Relaxed structures: Cu4In

In Cu4In, one In atom in 6 was replaced by Mg or Sn. All runs used one cell of 30 atoms, in which the atoms and the lattice relaxed.

Cu4In (C2/c), relaxed in r2SCAN:
{"group": "C2/c", "cell": {"a": 6.662, "b": 12.497, "c": 4.077, "beta": 127.63}, "sites": [["Cu", "4d", 0.25, 0.25, 0.5], ["Cu", "4e", 0, 0.134, 0.75], ["Cu", "8f", 0.2315, 0.0532, 0.4811], ["In", "4e", 0, 0.3564, 0.75]]}

Cu4In (C2/c), relaxed in PBEsol:
{"group": "C2/c", "cell": {"a": 6.627, "b": 12.448, "c": 4.055, "beta": 127.62}, "sites": [["Cu", "4c", 0.25, 0.25, 0], ["Cu", "4e", 0, 0.1342, 0.25], ["Cu", "8f", 0.2322, 0.0533, 0.9818], ["In", "4e", 0, 0.3563, 0.25]]}

Mg substituting for In in Cu4In (C2/c), 1 in 6, relaxed in r2SCAN:
30
Lattice="-4.079 -5.2633 0 2.0395 2.6317 -6.2254 8.1436 -5.2523 0" pbc="T T T"
Cu 6.106 -5.272 -6.216
Cu -2.03 -2.623 -6.224
Cu 2.035 -2.61 -6.216
Cu 2.027 -0.007 -6.224
In 4.059 -6.583 -4.891
Mg -0.001 -1.315 -4.928
In 4.082 -1.299 -4.891
Cu 8.145 -3.974 -4.78
Cu -0.004 -3.908 -4.78
Cu 4.071 -3.941 -4.799
Cu 6.119 -5.217 -3.774
Cu 2.032 -5.105 -3.777
Cu 6.109 -2.777 -3.777
Cu -2.031 -2.723 -3.785
Cu 2.022 -2.665 -3.774
Cu 2.029 0.093 -3.785
Cu 4.07 -5.159 -2.456
Cu 8.144 -5.201 -2.467
Cu -0.003 -2.681 -2.467
Cu 4.071 -2.723 -2.456
Cu 4.065 -8.022 -2.447
Cu -0.003 -5.123 -2.447
Cu 6.105 -3.955 -1.431
Cu -2.041 -3.947 -1.439
Cu 2.036 -3.927 -1.431
In 2.031 -6.573 -1.343
In 6.094 -6.588 -1.299
In 2.048 -1.294 -1.299
Cu 0.002 -7.887 -0.002
Cu 4.06 -5.259 -0.002

Mg substituting for In in Cu4In (C2/c), 1 in 6, relaxed in PBEsol:
30
Lattice="-4.058 -5.2362 0 2.029 2.6181 -6.2029 8.1031 -5.2261 0" pbc="T T T"
Cu 6.078 -5.243 -6.194
Cu 2.023 -2.6 -6.194
In 4.043 -6.549 -4.877
Mg -0.001 -1.308 -4.906
In 4.058 -1.294 -4.877
Cu 8.104 -3.952 -4.763
Cu -0.003 -3.891 -4.763
Cu 4.05 -3.921 -4.779
Cu 6.088 -5.183 -3.761
Cu 2.022 -5.096 -3.765
Cu -2.022 -2.706 -3.772
Cu 2.013 -2.659 -3.761
Cu 6.079 -2.746 -3.765
Cu 2.02 0.089 -3.772
Cu 8.104 -5.174 -2.456
Cu -0.003 -2.669 -2.456
Cu 4.045 -7.972 -2.437
Cu -0.002 -5.107 -2.437
Cu 4.049 -5.138 -2.445
Cu 4.052 -2.705 -2.445
Cu -2.03 -3.926 -1.435
Cu 2.026 -3.908 -1.428
Cu 6.075 -3.934 -1.428
In 6.065 -6.553 -1.296
In 2.021 -6.539 -1.333
In 2.036 -1.289 -1.296
Cu 0.001 -7.847 -0.002
Cu -4.048 -5.229 0
Cu 4.042 -5.231 -0.002
Cu -0.012 -2.624 0

Sn substituting for In in Cu4In (C2/c), 1 in 6, relaxed in r2SCAN:
30
Lattice="-4.0727 -5.2866 0 2.0363 2.6433 -6.2662 8.1272 -5.2726 0" pbc="T T T"
Cu 2.033 0.006 -6.264
Cu 2.037 2.64 -6.264
In 4.055 -6.6 -4.931
Sn -0.002 -1.32 -4.925
In 4.069 -1.314 -4.931
Cu -0.011 -3.964 -4.814
Cu 4.062 -3.957 -4.822
Cu 8.135 -3.949 -4.814
Cu 2.026 -5.178 -3.804
Cu 6.096 -5.178 -3.8
Cu -2.039 -2.743 -3.794
Cu 2.028 -2.736 -3.8
Cu 6.098 -2.735 -3.804
Cu 2.036 0.102 -3.794
Cu 4.061 -8.014 -2.463
Cu -0.009 -5.186 -2.463
Cu 4.062 -5.177 -2.47
Cu 8.131 -5.172 -2.46
Cu -0.007 -2.742 -2.46
Cu 4.062 -2.737 -2.47
Cu 2.027 -3.967 -1.453
Cu 6.097 -3.947 -1.453
Cu -2.038 -3.964 -1.432
In 2.026 -6.6 -1.348
In 6.093 -6.582 -1.343
In 2.031 -1.331 -1.343
Cu 4.058 -7.911 0
Cu -0.006 -5.289 0
Cu 4.059 -5.277 -0.004
Cu 4.065 -2.637 -0.004

Sn substituting for In in Cu4In (C2/c), 1 in 6, relaxed in PBEsol:
30
Lattice="-4.0509 -5.2606 0 2.0254 2.6303 -6.2434 8.0802 -5.244 0" pbc="T T T"
Cu 2.023 0.007 -6.241
Cu 2.025 2.626 -6.241
In 4.032 -6.565 -4.913
Sn -0.002 -1.314 -4.91
In 4.045 -1.307 -4.913
Cu -0.011 -3.944 -4.798
Cu 4.038 -3.936 -4.806
Cu 8.087 -3.928 -4.798
Cu 2.014 -5.157 -3.791
Cu 6.061 -5.153 -3.787
Cu -2.028 -2.725 -3.782
Cu 2.016 -2.719 -3.787
Cu 6.063 -2.715 -3.791
Cu 2.024 0.098 -3.782
Cu 4.035 -7.968 -2.453
Cu -0.01 -5.164 -2.453
Cu 4.038 -5.154 -2.459
Cu 4.039 -2.718 -2.459
Cu 8.084 -5.146 -2.45
Cu -0.007 -2.725 -2.45
Cu -2.027 -3.944 -1.429
Cu 2.015 -3.945 -1.446
Cu 6.061 -3.926 -1.446
In 2.013 -6.566 -1.341
In 6.057 -6.55 -1.337
In 2.02 -1.322 -1.337
Cu 4.033 -7.871 -0.001
Cu -0.007 -5.261 -0.001
Cu 4.035 -5.249 -0.003
Cu 4.041 -2.623 -0.003
